Relaxed structures: Ta2VW3

In Ta2VW3, every Ta atom was replaced by Zr or Nb. Each began in the structure of Ta2VW3, and the atoms and the lattice relaxed within its symmetry.

Zr2VW3 (Cmmm), held on the lattice of Ta2VW3, relaxed in PBEsol (VASP):
{"group": "Cmmm", "cell": {"a": 3.162, "b": 4.52, "c": 13.27}, "sites": [["V", "2a", 0, 0, 0], ["W", "2c", 0, 0.5, 0.5], ["W", "4l", 0, 0.5, 0.1485], ["Zr", "4k", 0, 0, 0.3246]]}
